Monoclinic Pb4S3Se from first principles

The starting structure is that of PbS (Fm-3m), with 1/4 of the S replaced by Se in one ordered arrangement.

r2SCAN: meta-GGA DFT (VASP), gave the structure
HSE06@PBE: hybrid DFT (GPAW), at the r2SCAN geometry
PBE: plane-wave DFT (VASP), relaxed for itself
SevenNet-l3i5: machine-learned potential, relaxed for itself

Computing times, on virtual CPUs of a shared server
Method | k-points | One run
r2SCAN (VASP) | 10×10×6 | not given
r2SCAN (GPAW) | 10×10×6 | 16 min on 8 CPUs
PBE (VASP) | 10×10×6 | not given
r2SCAN+rVV10 (VASP) | 10×10×6 | not given
HSE06@PBE (GPAW) | 5×5×3 | 9 min on 8 CPUs
SevenNet-l3i5 | n/a | under 1 s on 1 CPU
One run is the wall time to compute the 8-atom cell from scratch, at fixed geometry with those k-points, plus any analysis of its bands, orbitals and charges, which differs between methods.

Spin-orbit coupling is left out of the properties listed below, though the crystal holds Pb. The formation energy's elemental references include the S8 molecule.

The crystal is monoclinic (C2/m). Its primitive cell in POSCAR format:
Pb4S3Se
1.0
7.0656 -2.1299 0.0016
7.0656 2.1299 0.0016
-1.2831 0 7.2646
S Se Pb
3 1 4
Direct
0.7468 0.7468 0.2494
0.5 0.5 0.5
0.2532 0.2532 0.7506
0 0 0
0.6293 0.6293 0.8706
0.3707 0.3707 0.1294
0.1254 0.1254 0.381
0.8746 0.8746 0.619

Band gap (eV): r2SCAN gives 0.70, HSE06@PBE gives 0.78, PBE gives 0.48
Formation energy (eV/atom): r2SCAN gives −0.674, PBE gives −0.547, SevenNet-l3i5 gives −0.546
Volume per atom (Å³): r2SCAN gives 27.33, PBE gives 27.80, SevenNet-l3i5 gives 27.83
Bulk modulus (GPa): SevenNet-l3i5 gives 51

In r2SCAN the gap is direct; the valence edge is mainly S p and Pb s; the conduction edge is mainly Pb p and S s.

At 0 K, SevenNet-l3i5 finds no imaginary vibration in a supercell of 64 atoms.